Relaxed structures: SrSnHf2O6

Hydrostatic pressure was applied to SrSnHf2O6. The atoms and the lattice relaxed at each pressure.

SrSnHf2O6 (P4/mmm), at 2 GPa, relaxed in PBEsol (GPAW):
{"group": "P4/mmm", "cell": {"a": 4.098, "c": 8.2}, "sites": [["Hf", "2g", 0, 0, 0.2499], ["O", "1a", 0, 0, 0], ["O", "1b", 0, 0, 0.5], ["O", "4i", 0, 0.5, 0.245], ["Sn", "1d", 0.5, 0.5, 0.5], ["Sr", "1c", 0.5, 0.5, 0]]}

SrSnHf2O6 (P4/mmm), at 4 GPa, relaxed in PBEsol (GPAW):
{"group": "P4/mmm", "cell": {"a": 4.083, "c": 8.171}, "sites": [["Hf", "2g", 0, 0, 0.2499], ["O", "1a", 0, 0, 0], ["O", "1b", 0, 0, 0.5], ["O", "4i", 0, 0.5, 0.2449], ["Sn", "1d", 0.5, 0.5, 0.5], ["Sr", "1c", 0.5, 0.5, 0]]}

SrSnHf2O6 (P4/mmm), at 6 GPa, relaxed in PBEsol (GPAW):
{"group": "P4/mmm", "cell": {"a": 4.069, "c": 8.144}, "sites": [["Hf", "2g", 0, 0, 0.2499], ["O", "1a", 0, 0, 0], ["O", "1b", 0, 0, 0.5], ["O", "4i", 0, 0.5, 0.2447], ["Sn", "1d", 0.5, 0.5, 0.5], ["Sr", "1c", 0.5, 0.5, 0]]}
